Ba5N2SeS (Cm)

This crystal was modelled from Sr5N2S2 (C2/m) by replacing 50% of the S by Se in an ordered pattern, then replacing Sr by Ba.

Structure relaxed by HSE06 in the program VASP. Also run on that structure: GLLB-SC (GPAW) and HLE17 (VASP). Relaxed separately: r2SCAN (VASP).

Computing times, on virtual CPUs of a shared Intel Xeon server
Method | k-points | One run
HSE06 (VASP) | 3×3×2 | not given
r2SCAN (VASP) | 5×5×4 | not given
GLLB-SC (GPAW) | 5×5×4 | 9.9 min on 2 CPUs
HLE17 (VASP) | 5×5×4 | not given
RS-DDH (VASP) | 3×3×2 | not given
One run is the wall time to compute the 9-atom cell from scratch, at fixed geometry with those k-points, plus any analysis of its bands, orbitals and charges, which differs between methods. One run of RS-DDH (VASP) leaves out the run for its permittivity. Semilocal runs correct the energies, forces and stresses of HSE06 (VASP) for a coarse k-mesh, and a single run's time leaves them out.

The formation energy's elemental references include the S8 molecule. HLE17 is the meta-GGA TPSS with its exchange raised by a quarter and its correlation halved, for band gaps. The HSE06 k-mesh is coarse, which can put its gap about 0.05 eV off.

The crystal is monoclinic (Cm). Its primitive cell in POSCAR format:
Ba5N2SeS
1.0
7.6726 -2.7532 0.3015
7.6726 2.7532 0.3015
-4.8297 0 6.3021
N Se S Ba
2 1 1 5
Direct
0.1331 0.1331 0.4299
0.8739 0.8739 0.5682
0.3834 0.3834 0.0573
0.6124 0.6124 0.9461
0.0066 0.0066 0.0138
0.1212 0.1212 0.7276
0.8582 0.8582 0.2425
0.3522 0.3522 0.6077
0.6589 0.6589 0.407

Band gap (eV): HSE06 gives 1.49, r2SCAN gives 0.87, GLLB-SC gives 2.07, HLE17 gives 1.47
Formation energy (eV/atom): HSE06 gives −1.183, r2SCAN gives −1.342
Volume per atom (Å³): HSE06 gives 30.47, r2SCAN gives 30.56
Harmonic-mean electron mass (m_e): r2SCAN gives 0.519, GLLB-SC gives 0.582, HLE17 gives 0.663

In HSE06 the valence edge is mainly N p. Local-orbital PBEsol in the program SIESTA disagrees on the harmonic-mean electron mass, giving 0.280 m_e. The machine-learned potential SevenNet-0+D3(BJ) has no result, as it relaxes the crystal to another structure.